Relaxed structures: Ni3Ga

Superlattices of Ni3Ga and Ni3Ge were built with (001) interfaces. Each has n planes of Ga and then n of Ge, and n was varied. Each stands free: its atoms and lattice relaxed, so the two kinds of layer share one in-plane lattice. The two pure crystals are given unstrained, in the same structure.

Ni6GaGe (P4/mmm), 1 + 1 superlattice, spin-polarized, relaxed in PBE (VASP):
{"group": "P4/mmm", "cell": {"a": 3.582, "c": 7.165}, "sites": [["Ga", "1b", 0, 0, 0.5], ["Ge", "1a", 0, 0, 0], ["Ni", "1c", 0.5, 0.5, 0], ["Ni", "1d", 0.5, 0.5, 0.5], ["Ni", "4i", 0, 0.5, 0.2483]]}

Ni6GaGe (P4/mmm), 2 + 2 superlattice, relaxed in PBE (VASP):
{"group": "P4/mmm", "cell": {"a": 3.58, "c": 14.343}, "sites": [["Ga", "2g", 0, 0, 0.3755], ["Ge", "2g", 0, 0, 0.1259], ["Ni", "2e", 0, 0.5, 0.5], ["Ni", "2f", 0, 0.5, 0], ["Ni", "2h", 0.5, 0.5, 0.1238], ["Ni", "2h", 0.5, 0.5, 0.3739], ["Ni", "4i", 0, 0.5, 0.2488]]}
